Relaxed structures: PbMgS2

In PbMgS2, every Mg atom was replaced by Be, Zn, Sn or Hg. Each began in the structure of PbMgS2, and the atoms and the lattice relaxed within its symmetry.

PbMgS2 (P3m1), unstable to distortion according to a learned potential, relaxed in r2SCAN+rVV10 (VASP):
{"group": "P3m1", "cell": {"a": 4.059, "c": 7.782}, "sites": [["Mg", "1a", 0, 0, 0.5024], ["Pb", "1c", "2/3", "1/3", 0.0092], ["S", "1a", 0, 0, 0.8263], ["S", "1c", "2/3", "1/3", 0.416]]}

PbMgS2 (P3m1), unstable to distortion according to a learned potential, relaxed in LDA (CP2K):
{"group": "P3m1", "cell": {"a": 4.039, "c": 7.652}, "sites": [["Mg", "1a", 0, 0, 0.502], ["Pb", "1c", "2/3", "1/3", 0.0102], ["S", "1a", 0, 0, 0.8314], ["S", "1c", "2/3", "1/3", 0.4105]]}

PbBeS2 (P3m1), unstable to distortion according to a learned potential, relaxed in r2SCAN+rVV10 (VASP):
{"group": "P3m1", "cell": {"a": 3.625, "c": 7.857}, "sites": [["Be", "1a", 0, 0, 0.5057], ["Pb", "1c", "2/3", "1/3", 0.004], ["S", "1a", 0, 0, 0.7973], ["S", "1c", "2/3", "1/3", 0.4471]]}

PbBeS2 (P3m1), unstable to distortion according to a learned potential, relaxed in rev-vdW-DF2 (VASP):
{"group": "P3m1", "cell": {"a": 3.633, "c": 7.822}, "sites": [["Be", "1a", 0, 0, 0.5064], ["Pb", "1c", "2/3", "1/3", 0.0064], ["S", "1a", 0, 0, 0.7954], ["S", "1c", "2/3", "1/3", 0.4458]]}

PbZnS2 (P3m1), unstable to distortion according to a learned potential, relaxed in r2SCAN+rVV10 (VASP):
{"group": "P3m1", "cell": {"a": 3.878, "c": 7.89}, "sites": [["Pb", "1c", "2/3", "1/3", 0.007], ["S", "1a", 0, 0, 0.8152], ["S", "1c", "2/3", "1/3", 0.4279], ["Zn", "1a", 0, 0, 0.5039]]}

PbSnS2 (P3m1), unstable to distortion according to a learned potential, relaxed in r2SCAN+rVV10 (VASP):
{"group": "P3m1", "cell": {"a": 4.915, "c": 5.988}, "sites": [["Pb", "1c", "2/3", "1/3", 0.9549], ["S", "1a", 0, 0, 0.899], ["S", "1c", "2/3", "1/3", 0.4411], ["Sn", "1a", 0, 0, 0.4589]]}

PbHgS2 (P3m1), unstable to distortion according to a learned potential, relaxed in r2SCAN+rVV10 (VASP):
{"group": "P3m1", "cell": {"a": 4.187, "c": 7.895}, "sites": [["Hg", "1a", 0, 0, 0.5008], ["Pb", "1c", "2/3", "1/3", 0.0078], ["S", "1a", 0, 0, 0.8386], ["S", "1c", "2/3", "1/3", 0.4068]]}

PbHgS2 (P3m1), unstable to distortion according to a learned potential, relaxed in LDA (CP2K):
{"group": "P3m1", "cell": {"a": 4.118, "c": 7.757}, "sites": [["Hg", "1a", 0, 0, 0.5026], ["Pb", "1c", "2/3", "1/3", 0.0083], ["S", "1a", 0, 0, 0.8384], ["S", "1c", "2/3", "1/3", 0.4047]]}
